Relaxed structures: Hf5Zr3N2

One point defect at a time was put into Hf5Zr3N2: Zr vacancy (13-fold site); Hf vacancy (12-fold site); O interstitial. The perfect cell has 40 atoms. Its lattice was held, and the atoms relaxed.

Hf5Zr3N2 (C2/c), relaxed in r2SCAN:
{"group": "C2/c", "cell": {"a": 11.058, "b": 12.866, "c": 6.403, "beta": 125.39}, "sites": [["Hf", "4e", 0, 0, 0.75], ["Hf", "4e", 0, 0.2537, 0.25], ["Hf", "4e", 0, 0.2538, 0.75], ["Hf", "8f", 0.2475, 0.1238, 0.2475], ["N", "8f", 0.0031, 0.373, 0.5031], ["Zr", "4e", 0, 0.5, 0.25], ["Zr", "8f", 0.2473, 0.1237, 0.7473]]}

Hf5Zr3N2 (C2/c), relaxed in PBEsol:
{"group": "C2/c", "cell": {"a": 10.957, "b": 12.728, "c": 6.331, "beta": 125.3}, "sites": [["Hf", "4e", 0, 0, 0.75], ["Hf", "4e", 0, 0.2533, 0.75], ["Hf", "4e", 0, 0.2534, 0.25], ["Hf", "8f", 0.247, 0.1241, 0.7471], ["N", "8f", 0.0027, 0.3731, 0.0026], ["Zr", "4e", 0, 0.5, 0.75], ["Zr", "8f", 0.2473, 0.124, 0.2474]]}

A neutral Zr vacancy (13-fold site) in Hf5Zr3N2 (C2/c), 40-atom cell, relaxed in r2SCAN:
39
Lattice="4.5075 -6.4328 -3.2017 -4.5075 -6.4328 3.2017 -9.015 0 -6.4034" pbc="T T T"
Hf -4.526 -6.381 -7.981
Hf -6.813 -11.212 -6.398
Zr -6.736 -8.047 -6.409
Hf -2.293 -8.034 -6.368
Hf -6.713 -4.908 -6.389
Zr -2.265 -4.829 -6.408
N -8.916 -4.746 -6.395
Hf -4.501 -9.706 -4.818
Hf -9.078 -9.59 -4.795
Zr -9.048 -6.452 -4.789
Hf -4.479 -6.431 -4.825
Zr -0.015 -6.433 -4.813
Hf -9.026 -3.307 -4.758
Hf -4.546 -3.155 -4.811
N -4.477 -11.235 -3.209
N -8.893 -8.124 -3.204
N 0.031 -8.067 -3.201
Hf -6.677 -8.002 -3.205
Zr -2.27 -8.012 -3.204
N -9.067 -4.864 -3.197
Zr -6.737 -4.87 -3.191
Zr 2.291 -4.873 -3.215
Hf -2.268 -4.815 -3.197
N -0.006 -4.795 -3.2
N -4.554 -1.634 -3.241
Hf -4.49 -9.695 -1.607
Hf -0.034 -9.595 -1.59
Zr -9.058 -6.452 -1.614
Hf -4.488 -6.427 -1.583
Zr 0.001 -6.435 -1.589
Hf 0.015 -3.285 -1.622
Hf -4.538 -3.155 -1.606
Hf -2.284 -7.99 -0.051
N -0.054 -8.059 0.038
Zr -6.73 -8.02 0.015
Hf -6.737 -4.852 -0.002
Zr -2.257 -4.794 -0.001
Hf -2.249 -1.611 -0.002
Hf -4.523 -6.39 1.568

A neutral Zr vacancy (13-fold site) in Hf5Zr3N2 (C2/c), 40-atom cell, relaxed in PBEsol:
39
Lattice="4.4715 -6.3642 -3.1657 -4.4715 -6.3642 3.1657 -8.9431 0 -6.3314" pbc="T T T"
Hf -4.469 -6.328 -7.898
Hf -6.759 -11.093 -6.326
Zr -6.687 -7.958 -6.329
Hf -2.276 -7.941 -6.296
Hf -6.657 -4.866 -6.321
N -8.853 -4.709 -6.324
Hf -4.463 -9.599 -4.754
Hf -4.441 -6.36 -4.762
Zr -0.016 -6.364 -4.76
Hf -4.535 -3.122 -4.762
Hf -9.023 -9.487 -4.735
Zr -8.993 -6.386 -4.728
Hf -8.93 -3.252 -4.717
Zr -6.726 -11.119 -3.164
N -4.446 -11.118 -3.173
N -8.862 -8.022 -3.168
N 0.029 -7.981 -3.166
Hf -6.632 -7.923 -3.166
Zr -2.249 -7.931 -3.164
N -8.989 -4.788 -3.164
Hf -2.253 -4.755 -3.163
Zr 2.275 -4.829 -3.185
N -0.002 -4.748 -3.164
N -4.511 -1.614 -3.192
Zr -6.69 -4.83 -3.149
Hf -4.448 -9.587 -1.586
Hf -0.027 -9.502 -1.573
Zr -9.006 -6.386 -1.602
Hf -4.444 -6.356 -1.567
Zr 0.002 -6.364 -1.572
Hf 0.037 -3.236 -1.601
Hf -4.498 -3.134 -1.589
N -0.038 -7.975 0.027
Zr -6.683 -7.939 0.004
Hf -2.265 -7.914 -0.045
Hf -6.682 -4.806 -0.006
Zr -2.236 -4.738 -0.006
Hf -2.219 -1.599 -0.003
Hf -4.467 -6.333 1.554

A neutral Hf vacancy (12-fold site) in Hf5Zr3N2 (C2/c), 40-atom cell, relaxed in r2SCAN:
39
Lattice="4.5075 -6.4328 -3.2017 -4.5075 -6.4328 3.2017 -9.015 0 -6.4034" pbc="T T T"
Zr -6.736 -8.019 -6.422
Zr -2.278 -4.862 -6.425
Hf -6.77 -4.807 -6.389
Zr -6.787 -1.586 -6.385
Hf -4.508 -9.705 -4.806
Hf -9.015 -9.52 -4.803
Zr -9.015 -6.433 -4.803
Zr 0 -6.434 -4.803
Hf -9.015 -3.336 -4.803
Hf -4.49 -3.159 -4.809
Hf -4.51 -6.432 -4.74
N -4.487 -11.233 -3.204
N -8.993 -8.052 -3.187
N 0.017 -8.068 -3.197
Hf -6.738 -8.035 -3.233
Zr -2.278 -8.02 -3.228
Zr 2.278 -4.862 -3.18
Hf -11.26 -4.807 -3.216
N -9.034 -4.809 -3.186
Zr -6.735 -4.828 -3.231
Hf -2.272 -4.848 -3.226
N -0.021 -4.8 -3.2
Hf -6.745 -1.61 -3.191
N -4.525 -1.635 -3.207
Hf -4.508 -9.705 -1.601
Hf -0.018 -9.592 -1.595
Zr -8.996 -6.432 -1.6
Hf -4.508 -6.437 -1.601
Zr -0.019 -6.432 -1.601
Hf 0 -3.272 -1.598
Hf -4.508 -3.173 -1.601
N -0.022 -8.052 -0.015
Zr -6.737 -8.02 0.026
Hf -2.277 -8.035 0.032
Hf -6.743 -4.848 0.025
Zr -2.28 -4.828 0.029
N 0.019 -4.809 -0.016
Hf -2.27 -1.61 -0.01
Hf -4.505 -6.432 1.538

A neutral Hf vacancy (12-fold site) in Hf5Zr3N2 (C2/c), 40-atom cell, relaxed in PBEsol:
39
Lattice="4.4715 -6.3642 -3.1657 -4.4715 -6.3642 3.1657 -8.9431 0 -6.3314" pbc="T T T"
Zr -6.677 -7.925 -6.359
Zr -2.27 -4.817 -6.36
Hf -6.712 -11.13 -6.338
Hf -2.238 -7.951 -6.327
N -8.922 -4.757 -6.342
Hf -6.703 -4.766 -6.325
Zr -6.738 -1.561 -6.304
Hf -4.459 -3.13 -4.75
Hf -4.477 -9.597 -4.747
Hf -8.943 -9.444 -4.749
Zr -8.943 -6.364 -4.749
Hf -4.477 -6.363 -4.698
Zr 0 -6.365 -4.749
Hf -8.943 -3.276 -4.749
N -4.46 -11.116 -3.165
N -8.93 -7.968 -3.156
Hf -6.685 -7.953 -3.188
N 0.019 -7.979 -3.165
Zr -2.26 -7.941 -3.188
N -8.964 -4.757 -3.155
Zr -6.686 -4.772 -3.187
Hf -2.257 -4.789 -3.185
N -0.012 -4.752 -3.167
N -4.49 -1.615 -3.167
Zr 2.27 -4.817 -3.137
Hf -4.472 -9.593 -1.583
Hf -0.013 -9.495 -1.581
Zr -8.925 -6.364 -1.581
Hf -4.472 -6.367 -1.583
Zr -0.018 -6.364 -1.585
Hf 0.006 -3.233 -1.584
Hf -4.472 -3.146 -1.583
Hf -2.258 -7.953 0.023
N -0.013 -7.968 -0.01
Zr -6.683 -7.941 0.022
Hf -6.686 -4.789 0.02
Zr -2.257 -4.772 0.021
Hf -2.233 -1.587 -0.004
Hf -4.466 -6.363 1.533

A neutral O interstitial in Hf5Zr3N2 (C2/c), 40-atom cell, relaxed in r2SCAN:
41
Lattice="4.5075 -6.4328 -3.2017 -4.5075 -6.4328 3.2017 -9.015 0 -6.4034" pbc="T T T"
Hf -4.571 -6.477 -8.039
Zr -6.773 -1.655 -6.457
Zr -6.728 -8.073 -6.442
Hf -6.728 -4.881 -6.441
Zr -2.257 -4.845 -6.426
Zr -9.027 -6.475 -4.869
Hf -4.495 -9.699 -4.841
Hf -9.059 -9.627 -4.835
Hf -4.503 -6.466 -4.804
Zr -0.002 -6.468 -4.816
Hf -9.058 -3.321 -4.841
Hf -4.5 -3.237 -4.839
O -6.767 -0.036 -4.838
N -4.476 -11.28 -3.249
N -8.982 -8.088 -3.23
Hf -6.738 -8.06 -3.228
Zr -2.272 -8.069 -3.245
N 0.039 -8.11 -3.238
Hf -11.281 -4.876 -3.232
N -9.045 -4.852 -3.229
Zr -6.74 -4.87 -3.232
Hf -2.269 -4.864 -3.236
N -0.014 -4.835 -3.234
N -4.54 -1.655 -3.249
Hf -6.77 -1.641 -3.249
Hf -4.52 -9.734 -1.639
Hf 0.011 -9.65 -1.643
Zr -9.047 -6.469 -1.64
Hf -4.508 -6.469 -1.644
Zr 0.005 -6.474 -1.641
Hf 0.008 -3.3 -1.641
Hf -4.523 -3.204 -1.646
Zr -2.218 -11.315 -0.042
Zr -6.739 -8.065 -0.044
Hf -2.273 -8.071 -0.046
N -0.013 -8.113 -0.049
Hf -6.739 -4.881 -0.046
Zr -2.279 -4.883 -0.038
N 0.041 -4.841 -0.046
Hf -2.22 -1.633 -0.045
Hf -4.516 -6.478 1.525

A neutral O interstitial in Hf5Zr3N2 (C2/c), 40-atom cell, relaxed in PBEsol:
41
Lattice="4.4715 -6.3642 -3.1657 -4.4715 -6.3642 3.1657 -8.9431 0 -6.3314" pbc="T T T"
Hf -4.523 -6.406 -7.952
Zr -6.677 -7.987 -6.374
Hf -6.674 -4.828 -6.374
Zr -6.718 -1.642 -6.382
Hf -4.462 -9.598 -4.785
Hf -8.972 -9.534 -4.786
Zr -8.952 -6.405 -4.81
Hf -4.466 -6.399 -4.756
Zr -0.003 -6.4 -4.765
Hf -8.971 -3.275 -4.789
Hf -4.467 -3.202 -4.783
O -6.719 -0.037 -4.783
Zr -6.71 -11.157 -3.191
N -4.441 -11.158 -3.209
N -8.912 -8.007 -3.198
Hf -6.678 -7.973 -3.19
Zr -2.256 -7.989 -3.204
N 0.029 -8.02 -3.201
Hf -11.195 -4.813 -3.201
N -8.963 -4.796 -3.197
Zr -6.682 -4.822 -3.193
Hf -2.259 -4.809 -3.196
N -0.017 -4.787 -3.199
Hf -6.718 -1.632 -3.207
N -4.493 -1.641 -3.209
Hf -4.482 -9.626 -1.618
Hf 0.009 -9.549 -1.625
Zr -8.987 -6.401 -1.622
Hf -4.469 -6.401 -1.624
Zr 0 -6.405 -1.622
Hf 0.005 -3.261 -1.623
Hf -4.484 -3.176 -1.623
Zr -2.205 -11.187 -0.039
Zr -6.684 -7.98 -0.046
Hf -2.263 -7.991 -0.049
N -0.015 -8.022 -0.047
Hf -6.68 -4.827 -0.047
Zr -2.262 -4.822 -0.042
N 0.031 -4.79 -0.045
Hf -2.203 -1.621 -0.04
Hf -4.477 -6.407 1.515
